Monoclinic NbV3B4 from first principles

This crystal was derived from NbB (Cmcm) by replacing 75% of the Nb by V in an ordered pattern.

We optimised the atoms and lattice with plane-wave r2SCAN in VASP, keeping the symmetry. We then ran RPA@r2SCAN (VASP) on the result. For comparison we relaxed it with the machine-learned potential PET-MAD-S 1.6.

Computing times, on virtual CPUs of a shared Intel Xeon server
Method | k-points | One run
r2SCAN (VASP) | 9×9×9 | not given
r2SCAN (GPAW) | 9×9×9 | 3.4 min on 8 CPUs
r2SCAN-L (VASP) | 9×9×9 | not given
RPA@r2SCAN (VASP) | n/a | not given
PET-MAD-S 1.6 | n/a | under 1 s on 1 CPU
One run is the wall time to compute the 8-atom cell from scratch, at fixed geometry with those k-points, plus any analysis of its bands, orbitals and charges, which differs between methods. The RPA's time for a cell covers about twenty starts of its program, on the primitive cell and several k-meshes, which count as one run.

The RPA's numerical error is about 5 meV per atom in a crystal with a clear gap and 15 in one without, or at times three times that, so it doesn't resolve smaller differences. The density of states is a broadened average over interpolated bands, and can be 20% or more from the value at the Fermi level itself.

The crystal is monoclinic, Cm (No. 8), with a = 6.224 Å, b = 6.032 Å, c = 4.399 Å, β = 110.7°. Its sites are B 2a (0.651, 0, 0.119), 2a (0.161, 0, 0.132), 4b (0.096, 0.249, 0.883); Nb 2a (0.800, 0, 0.698); V 2a (0.302, 0, 0.707), 4b (0.447, 0.250, 0.289).

At 0 K, PET-MAD-S 1.6 finds no imaginary vibration in a supercell of 64 atoms. Its r2SCAN energy of mixing from NbB and VB in the Cmcm structure is +52 meV/atom. In RPA@r2SCAN (VASP), at the r2SCAN geometry, this crystal's energy of mixing from NbB and VB in the Cmcm structure is 41.0 meV/atom.

Property | Method and value
Formation energy (eV/atom) | r2SCAN gives −0.846, RPA@r2SCAN gives −0.803, PET-MAD-S 1.6 gives −0.842
Volume per atom (Å³) | r2SCAN gives 9.66, PET-MAD-S 1.6 gives 9.67
Bulk modulus (GPa) | PET-MAD-S 1.6 gives 240
Density of states within 0.4 eV of E_F (states/eV per atom) | r2SCAN gives 0.31

It has no band gap in r2SCAN, and the states at the Fermi level are mainly V d.